Relaxed structures: CoWAs2

In CoWAs2, every W atom was replaced by Mo or Re. Each began in the structure of CoWAs2, and the atoms and the lattice relaxed within its symmetry.

CoWAs2 (P63/mmc), relaxed in r2SCAN-L (VASP):
{"group": "P6_3/mmc", "cell": {"a": 3.455, "c": 11.673}, "sites": [["As", "4f", "1/3", "2/3", 0.1101], ["Co", "2a", 0, 0, 0], ["W", "2b", 0, 0, 0.25]]}

CoWAs2 (P63/mmc), relaxed in HSE12s (our DFT code):
{"group": "P6_3/mmc", "cell": {"a": 3.38, "c": 11.809}, "sites": [["As", "4f", "1/3", "2/3", 0.1105], ["Co", "2a", 0, 0, 0], ["W", "2b", 0, 0, 0.25]]}

CoWAs2 (P63/mmc), relaxed in LDA (SIESTA):
{"group": "P6_3/mmc", "cell": {"a": 3.412, "c": 11.508}, "sites": [["As", "4f", "1/3", "2/3", 0.1087], ["Co", "2a", 0, 0, 0], ["W", "2b", 0, 0, 0.25]]}

CoMoAs2 (P63/mmc), relaxed in PBEsol (our DFT code):
{"group": "P6_3/mmc", "cell": {"a": 3.42, "c": 11.468}, "sites": [["As", "4f", "1/3", "2/3", 0.1089], ["Co", "2a", 0, 0, 0], ["Mo", "2b", 0, 0, 0.25]]}

CoMoAs2 (P63/mmc), relaxed in r2SCAN-L (VASP):
{"group": "P6_3/mmc", "cell": {"a": 3.461, "c": 11.616}, "sites": [["As", "4f", "1/3", "2/3", 0.11], ["Co", "2a", 0, 0, 0], ["Mo", "2b", 0, 0, 0.25]]}

CoMoAs2 (P63/mmc), relaxed in HSE06 (our DFT code):
{"group": "P6_3/mmc", "cell": {"a": 3.406, "c": 11.544}, "sites": [["As", "4f", "1/3", "2/3", 0.1095], ["Co", "2a", 0, 0, 0], ["Mo", "2b", 0, 0, 0.25]]}

CoMoAs2 (P63/mmc), relaxed in LDA (SIESTA):
{"group": "P6_3/mmc", "cell": {"a": 3.415, "c": 11.455}, "sites": [["As", "4f", "1/3", "2/3", 0.1089], ["Co", "2a", 0, 0, 0], ["Mo", "2b", 0, 0, 0.25]]}

CoReAs2 (P63/mmc), relaxed in PBEsol (our DFT code):
{"group": "P6_3/mmc", "cell": {"a": 3.472, "c": 11.089}, "sites": [["As", "4f", "1/3", "2/3", 0.1113], ["Co", "2a", 0, 0, 0], ["Re", "2b", 0, 0, 0.25]]}

CoReAs2 (P63/mmc), relaxed in r2SCAN-L (VASP):
{"group": "P6_3/mmc", "cell": {"a": 3.512, "c": 11.223}, "sites": [["As", "4f", "1/3", "2/3", 0.113], ["Co", "2a", 0, 0, 0], ["Re", "2b", 0, 0, 0.25]]}

CoReAs2 (P63/mmc), relaxed in HSE06 (our DFT code):
{"group": "P6_3/mmc", "cell": {"a": 3.423, "c": 11.341}, "sites": [["As", "4f", "1/3", "2/3", 0.1117], ["Co", "2a", 0, 0, 0], ["Re", "2b", 0, 0, 0.25]]}

CoReAs2 (P63/mmc), relaxed in HSE12s (our DFT code) (doubtful: it relaxed to a cell whose proportions differ from the given one's by over 8%):
{"group": "P6_3/mmc", "cell": {"a": 3.363, "c": 11.702}, "sites": [["As", "4f", "1/3", "2/3", 0.1133], ["Co", "2a", 0, 0, 0], ["Re", "2b", 0, 0, 0.25]]}

CoReAs2 (P63/mmc), relaxed in LDA (SIESTA):
{"group": "P6_3/mmc", "cell": {"a": 3.465, "c": 11.092}, "sites": [["As", "4f", "1/3", "2/3", 0.111], ["Co", "2a", 0, 0, 0], ["Re", "2b", 0, 0, 0.25]]}
